ZrVSi4 (P2)

ZrVSi4 was built from ZrMoSi4 (P2; itself made from TaSi2 by substitution) by replacing Mo by V.

We optimised the atoms and lattice with plane-wave r2SCAN in VASP, keeping the symmetry. For comparison we relaxed it with PBEsol (VASP) and the machine-learned potential MACE-MPA-0.

Computing times, on virtual CPUs of a shared Intel Xeon server
Method | k-points | One run
r2SCAN (VASP) | 7×5×4 | not given
r2SCAN (GPAW) | 7×5×4 | 8.7 min on 8 CPUs
PBEsol (VASP) | 7×5×4 | not given
LAK (VASP) | 7×5×4 | not given
MACE-MPA-0 | n/a | under 1 s on 1 CPU
One run is the wall time to compute the 18-atom cell from scratch, at fixed geometry with those k-points, plus any analysis of its bands, orbitals and charges, which differs between methods.

The density of states is a broadened average over interpolated bands, and can be 20% or more from the value at the Fermi level itself.

The crystal is monoclinic, P2 (No. 3), with a = 4.787 Å, b = 6.605 Å, c = 8.302 Å, β = 90.9°. Its sites are Si 2e (0.252, 0.991, 0.575), 2e (0.231, 0.319, 0.082), 2e (0.489, 0.677, 0.346), 2e (0.761, 0.998, 0.082), 2e (0.263, 0.334, 0.421), 2e (0.006, 0.681, 0.175); Zr 1c (1/2, 0.663, 0), 2e (0.251, 0.335, 0.748); V 2e (0.255, 0.001, 0.251), 1b (0, 0.666, 1/2).

Formation energy (eV/atom): r2SCAN gives −0.405, PBEsol gives −0.555, MACE-MPA-0 gives −0.434
Volume per atom (Å³): r2SCAN gives 14.58, PBEsol gives 14.39, MACE-MPA-0 gives 14.53
Bulk modulus (GPa): MACE-MPA-0 gives 164
Density of states within 0.4 eV of E_F (states/eV per atom): r2SCAN gives 0.33, PBEsol gives 0.35

It has no band gap in r2SCAN, and the states at the Fermi level are mainly V d and Zr d.

At 0 K, MACE-MPA-0 finds no imaginary vibration in a supercell of 72 atoms.